Relaxed structures: Ge5C

One point defect at a time was put into Ge5C: C vacancy; C interstitial; Ge interstitial. The perfect cell has 36 atoms. Its lattice was held, and the atoms relaxed.

A neutral C vacancy in Ge5C (P-3m1), 36-atom cell, relaxed in r2SCAN:
{"group": "P31m", "cell": {"a": 6.55, "c": 18.603}, "sites": [["C", "1a", 0, 0, 0.8138], ["C", "2b", "1/3", "2/3", 0.1925], ["C", "2b", "1/3", "2/3", 0.8148], ["Ge", "1a", 0, 0, 0.225], ["Ge", "1a", 0, 0, 0.7062], ["Ge", "2b", "1/3", "2/3", 0.3004], ["Ge", "2b", "1/3", "2/3", 0.7073], ["Ge", "3c", 0, 0.2841, 0.3396], ["Ge", "3c", 0, 0.3299, 0.4719], ["Ge", "3c", 0, 0.3326, 0.8471], ["Ge", "3c", 0, 0.3331, 0.9803], ["Ge", "3c", 0, 0.6305, 0.1641], ["Ge", "3c", 0, 0.6652, 0.6551], ["Ge", "3c", 0, 0.6662, 0.5237], ["Ge", "3c", 0, 0.6665, 0.0309]]}

A neutral C vacancy in Ge5C (P-3m1), 36-atom cell, relaxed in PBEsol:
{"group": "P31m", "cell": {"a": 6.534, "c": 18.631}, "sites": [["C", "1a", 0, 0, 0.1858], ["C", "2b", "1/3", "2/3", 0.1847], ["C", "2b", "1/3", "2/3", 0.807], ["Ge", "1a", 0, 0, 0.293], ["Ge", "1a", 0, 0, 0.7798], ["Ge", "2b", "1/3", "2/3", 0.2919], ["Ge", "2b", "1/3", "2/3", 0.6985], ["Ge", "3c", 0, 0.3321, 0.4759], ["Ge", "3c", 0, 0.334, 0.9683], ["Ge", "3c", 0, 0.3348, 0.3449], ["Ge", "3c", 0, 0.3728, 0.8353], ["Ge", "3c", 0, 0.6672, 0.0205], ["Ge", "3c", 0, 0.6675, 0.1535], ["Ge", "3c", 0, 0.6682, 0.5289], ["Ge", "3c", 0, 0.7278, 0.6608]]}

A neutral C vacancy in Ge5C (P-3m1), 36-atom cell, relaxed in r2SCAN+rVV10:
{"group": "P31m", "cell": {"a": 6.526, "c": 18.553}, "sites": [["C", "1a", 0, 0, 0.814], ["C", "2b", "1/3", "2/3", 0.1926], ["C", "2b", "1/3", "2/3", 0.8151], ["Ge", "1a", 0, 0, 0.2236], ["Ge", "1a", 0, 0, 0.7062], ["Ge", "2b", "1/3", "2/3", 0.3008], ["Ge", "2b", "1/3", "2/3", 0.7073], ["Ge", "3c", 0, 0.2815, 0.3395], ["Ge", "3c", 0, 0.3301, 0.4717], ["Ge", "3c", 0, 0.3326, 0.8471], ["Ge", "3c", 0, 0.3331, 0.9802], ["Ge", "3c", 0, 0.63, 0.1642], ["Ge", "3c", 0, 0.6652, 0.655], ["Ge", "3c", 0, 0.6663, 0.5237], ["Ge", "3c", 0, 0.6666, 0.0311]]}

A neutral C interstitial in Ge5C (P-3m1), 36-atom cell, spin-polarized, relaxed in r2SCAN:
37
Lattice="0 6.5495 0 -5.6721 3.2748 0 0 0 18.6031" pbc="T T T"
Ge -1.813 1.324 0.64
Ge -0.079 4.599 0.64
Ge -3.782 4.879 0.63
C -3.782 5.162 2.526
Ge -3.782 3.335 3.014
Ge -1.525 1.125 3.079
Ge -0.367 4.4 3.079
C -1.797 3.067 3.692
C -0.095 6.341 3.692
Ge -3.782 6.673 3.702
Ge -1.872 3.145 5.673
Ge -0.02 6.419 5.673
C -3.782 6.421 5.777
Ge -5.423 5.473 6.461
Ge -2.142 5.473 6.461
Ge -3.782 8.34 6.456
Ge -5.642 5.443 8.908
Ge -1.922 5.443 8.908
Ge -3.782 8.669 8.904
Ge -3.782 4.326 9.847
Ge -0.017 4.355 9.844
Ge -1.875 7.63 9.844
Ge -1.874 1.186 12.277
Ge -3.782 4.453 12.272
Ge -0.018 4.461 12.277
Ge -5.659 3.375 13.237
Ge -1.905 3.375 13.237
Ge -3.782 6.663 13.21
C -0.018 0.168 15.22
C -1.874 3.442 15.22
C -3.782 6.658 15.2
Ge 0 2.354 15.767
Ge -1.892 5.629 15.767
Ge -3.782 2.381 15.932
Ge -0.038 2.481 18.184
Ge -1.854 5.756 18.184
Ge -3.782 2.516 18.579

A neutral C interstitial in Ge5C (P-3m1), 36-atom cell, spin-polarized, relaxed in PBEsol (doubtful: a reported test of magnetic order or of stability may not show what is said of it):
37
Lattice="0 6.5344 0 -5.659 3.2672 0 0 0 18.631" pbc="T T T"
Ge -3.773 2.537 0.003
Ge -1.808 1.324 0.667
Ge -0.08 4.591 0.667
Ge -3.773 4.915 0.667
C -3.773 5.157 2.551
Ge -3.773 3.306 2.992
Ge -1.497 1.123 3.102
Ge -0.391 4.39 3.102
C -1.807 3.051 3.696
C -0.08 6.318 3.696
Ge -3.773 6.664 3.713
Ge -1.872 3.134 5.675
Ge -0.015 6.401 5.675
C -3.773 6.407 5.777
Ge -5.405 5.462 6.456
Ge -2.141 5.462 6.456
Ge -3.773 8.31 6.459
Ge -5.629 5.425 8.903
Ge -1.918 5.425 8.903
Ge -3.773 8.641 8.904
Ge -3.773 4.307 9.857
Ge -0.02 4.339 9.859
Ge -1.868 7.606 9.859
Ge -1.866 1.181 12.289
Ge -3.773 4.444 12.28
Ge -0.021 4.448 12.289
Ge -3.773 6.647 13.241
Ge -5.643 3.366 13.27
Ge -1.904 3.366 13.27
C -0.023 0.173 15.248
C -1.864 3.441 15.248
C -3.773 6.633 15.224
Ge -5.657 5.615 15.771
Ge -1.89 5.615 15.771
Ge -3.773 2.374 15.966
Ge -0.044 2.48 18.195
Ge -1.844 5.747 18.195

A neutral C interstitial in Ge5C (P-3m1), 36-atom cell, spin-polarized, relaxed in r2SCAN+rVV10:
37
Lattice="0 6.5263 0 -5.652 3.2632 0 0 0 18.5534" pbc="T T T"
Ge -1.807 1.318 0.641
Ge -0.078 4.582 0.641
Ge -3.769 4.862 0.625
C -3.769 5.144 2.517
Ge -3.769 3.318 3.007
Ge -1.515 1.121 3.072
Ge -0.37 4.384 3.072
C -1.792 3.056 3.683
C -0.093 6.319 3.683
Ge -3.769 6.653 3.691
Ge -1.866 3.133 5.661
Ge -0.02 6.396 5.661
C -3.769 6.397 5.759
Ge -5.403 5.453 6.443
Ge -2.134 5.453 6.443
Ge -3.769 8.309 6.44
Ge -5.622 5.423 8.881
Ge -1.915 5.423 8.881
Ge -3.769 8.639 8.879
Ge -3.769 4.31 9.821
Ge -0.018 4.338 9.819
Ge -1.868 7.602 9.819
Ge -1.866 1.183 12.242
Ge -3.769 4.441 12.238
Ge -0.019 4.447 12.242
Ge -5.638 3.364 13.202
Ge -1.899 3.364 13.202
Ge -3.769 6.643 13.175
C -0.015 0.166 15.183
C -1.87 3.429 15.183
C -3.769 6.641 15.164
Ge -0.001 2.346 15.725
Ge -1.885 5.609 15.725
Ge -3.769 2.37 15.891
Ge -0.04 2.473 18.132
Ge -1.845 5.736 18.132
Ge -3.769 2.507 18.526

A neutral Ge interstitial in Ge5C (P-3m1), 36-atom cell, relaxed in r2SCAN:
37
Lattice="0 6.5495 0 -5.6721 3.2748 0 0 0 18.6031" pbc="T T T"
Ge -3.86 4.273 0.388
Ge -0.12 4.345 0.388
Ge -1.95 7.607 0.508
Ge -3.911 3.8 2.796
Ge -0.555 4.537 2.796
Ge -1.62 1.248 2.959
Ge -4.442 6.168 3.173
C -2.026 3.31 3.453
C -0.037 6.415 3.453
C -2.995 7.003 3.902
Ge -5.619 3.26 5.456
Ge -1.876 3.328 5.456
Ge -3.488 6.719 5.705
Ge -5.55 5.528 6.218
Ge -3.728 2.331 6.555
Ge -1.736 5.431 6.555
Ge -5.584 5.509 8.722
Ge -3.715 2.268 8.948
Ge -1.784 5.473 8.948
Ge -1.783 1.154 9.735
Ge -3.743 4.455 9.804
Ge -5.576 7.63 9.804
Ge -1.877 1.099 12.163
Ge -3.793 4.378 12.207
Ge -5.668 7.625 12.207
Ge -1.901 3.269 13.119
Ge -0.01 6.544 13.119
Ge -3.774 6.554 13.11
C -1.928 3.253 15.106
C -3.799 6.54 15.085
C -0.038 6.528 15.106
Ge -0.037 2.162 15.684
Ge -1.952 5.458 15.678
Ge -3.812 8.68 15.678
Ge -0.086 2.133 18.13
Ge -1.995 5.448 18.11
Ge -3.842 8.647 18.11

A neutral Ge interstitial in Ge5C (P-3m1), 36-atom cell, relaxed in PBEsol:
37
Lattice="0 6.5344 0 -5.659 3.2672 0 0 0 18.631" pbc="T T T"
Ge -3.842 4.273 0.403
Ge -0.107 4.338 0.403
Ge -1.937 7.594 0.525
Ge -3.902 3.752 2.802
Ge -0.588 4.546 2.802
Ge -1.593 1.259 2.968
Ge -4.448 6.144 3.111
C -2.026 3.29 3.464
C -0.05 6.402 3.464
C -2.999 6.981 3.881
Ge -5.609 3.253 5.458
Ge -1.874 3.318 5.458
Ge -3.474 6.707 5.69
Ge -5.525 5.523 6.2
Ge -3.72 2.328 6.573
Ge -1.73 5.416 6.573
Ge -5.567 5.498 8.701
Ge -3.702 2.265 8.97
Ge -1.776 5.463 8.97
Ge -1.763 1.16 9.757
Ge -3.742 4.455 9.824
Ge -5.558 7.6 9.824
Ge -1.876 1.095 12.184
Ge -0.002 4.337 12.226
Ge -3.791 4.364 12.226
Ge -3.77 6.536 13.144
Ge -1.903 3.259 13.156
Ge -0.015 6.524 13.156
C -1.927 3.247 15.14
C -3.795 6.522 15.118
C -0.038 6.509 15.14
Ge -0.033 2.159 15.706
Ge -1.948 5.443 15.7
Ge -3.805 8.661 15.7
Ge -1.98 5.443 18.136
Ge -3.822 8.632 18.136
Ge -0.079 2.132 18.155

A neutral Ge interstitial in Ge5C (P-3m1), 36-atom cell, relaxed in r2SCAN+rVV10:
37
Lattice="0 6.5263 0 -5.652 3.2632 0 0 0 18.5534" pbc="T T T"
Ge -3.845 4.259 0.388
Ge -0.118 4.33 0.388
Ge -1.943 7.58 0.512
Ge -3.894 3.782 2.787
Ge -0.556 4.526 2.787
Ge -1.607 1.248 2.951
Ge -4.425 6.147 3.15
C -2.018 3.299 3.443
C -0.036 6.393 3.443
C -2.983 6.98 3.891
Ge -5.599 3.247 5.442
Ge -1.871 3.318 5.442
Ge -3.478 6.694 5.69
Ge -5.531 5.508 6.197
Ge -3.714 2.322 6.541
Ge -1.73 5.412 6.541
Ge -5.564 5.489 8.689
Ge -3.699 2.261 8.927
Ge -1.776 5.456 8.927
Ge -1.772 1.152 9.713
Ge -3.731 4.442 9.778
Ge -5.555 7.601 9.778
Ge -1.873 1.094 12.132
Ge -3.783 4.361 12.172
Ge -5.651 7.596 12.172
Ge -1.897 3.257 13.085
Ge -3.764 6.529 13.076
Ge -0.011 6.518 13.085
C -3.787 6.515 15.048
C -1.923 3.242 15.07
C -0.038 6.503 15.07
Ge -0.036 2.154 15.644
Ge -1.945 5.438 15.638
Ge -3.799 8.649 15.638
Ge -0.086 2.126 18.081
Ge -1.987 5.431 18.06
Ge -3.826 8.616 18.06

A neutral Ge interstitial in Ge5C (P-3m1), 36-atom cell, relaxed in HSE06:
37
Lattice="0 6.5555 0 -5.6773 3.2778 0 0 0 18.6173" pbc="T T T"
Ge -3.859 4.286 0.4
Ge -0.11 4.348 0.4
Ge -1.942 7.619 0.501
Ge -3.929 3.782 2.811
Ge -0.582 4.539 2.811
Ge -1.636 1.241 2.949
Ge -4.479 6.155 3.241
C -2.047 3.299 3.446
C -0.059 6.411 3.446
C -3.01 7.003 3.884
Ge -1.896 3.32 5.444
Ge -5.642 9.809 5.444
Ge -3.485 6.729 5.7
Ge -5.562 5.53 6.204
Ge -3.746 2.334 6.552
Ge -1.744 5.422 6.552
Ge -5.587 5.515 8.714
Ge -3.718 2.269 8.949
Ge -1.786 5.479 8.949
Ge -1.786 1.154 9.739
Ge -3.75 4.455 9.802
Ge -5.587 7.636 9.802
Ge -1.856 1.114 12.178
Ge -3.777 4.396 12.215
Ge -5.651 7.642 12.215
Ge -1.898 3.278 13.135
Ge -3.771 6.564 13.132
Ge -0.003 6.551 13.135
C -1.917 3.267 15.122
C -0.022 6.54 15.122
C -3.791 6.552 15.108
Ge -0.025 2.17 15.691
Ge -1.944 5.465 15.691
Ge -3.809 8.695 15.691
Ge -0.074 2.142 18.145
Ge -1.983 5.456 18.135
Ge -3.836 8.666 18.135
